Crystal record: KLiCu2Br4 (I222)

The starting structure is a calculated one from the Alexandria database (agm004787430).

Method
r2SCAN: meta-GGA DFT (our DFT code), gave the structure
G0W0@r2SCAN: many-body GW (VASP), at the r2SCAN geometry
PBEsol: plane-wave DFT (Quantum ESPRESSO), relaxed for itself

Computing times, on virtual CPUs of a shared AMD EPYC server
Method | k-points | One run
r2SCAN (our DFT code) | 5×5×5 | 81 s on 1 CPU
PBEsol (Quantum ESPRESSO) | 5×5×5 | not given
SCAN (VASP) | 5×5×5 | not given
HSEsol (VASP) | 3×3×3 | not given
HSE06 (VASP) | 3×3×3 | not given
G0W0@r2SCAN (VASP) | 2×2×2 | not given
evGW0@r2SCAN (VASP) | 2×2×2 | not given
One run is the wall time to compute the 8-atom cell from scratch, at fixed geometry with those k-points, plus any analysis of its bands, orbitals and charges, which differs between methods. Semilocal runs correct the energies, forces and stresses of HSEsol (VASP) and HSE06 (VASP) for a coarse k-mesh, and a single run's time leaves them out.

The G0W0@r2SCAN gap is rough, as its basis and k-mesh aren't fully converged. The formation energy's elemental references include the Br2 molecule.

Properties
Property | r2SCAN | G0W0@r2SCAN | PBEsol
Band gap (eV) | 2.31 | 3.70 | 1.90
Formation energy (eV/atom) | −1.181 | n/a | −1.030
Volume per atom (Å³) | 27.84 | n/a | 26.42
Mean static permittivity | 6.8 | n/a | 8.3
Harmonic-mean electron mass (m_e) | 0.562 | n/a | n/a

In r2SCAN the gap is indirect; the valence edge is mainly Cu d and Br p. The self-consistent evGW0@r2SCAN in the program VASP gives a band gap of 3.99 eV. r2SCAN+D4 in our DFT code has no result, as its dispersion term jumps near this geometry.

Stability
At 0 K, r2SCAN finds no imaginary vibration at the zone centre.

Structure
data_KLiCu2Br4
_symmetry_space_group_name_H-M 'I222'
_symmetry_Int_Tables_number 23
_cell_length_a 6.786
_cell_length_b 7.833
_cell_length_c 8.381
_cell_angle_alpha 90
_cell_angle_beta 90
_cell_angle_gamma 90
loop_
_atom_site_label
_atom_site_fract_x
_atom_site_fract_y
_atom_site_fract_z
Li1 0 0 0.5
K1 0 0 0
Cu1 0 0.5 0.1508
Br1 0.2338 0.1759 0.3276

K has 8 Br at 3.43 to 3.46 Å; Li has 4 Br at 2.55 Å.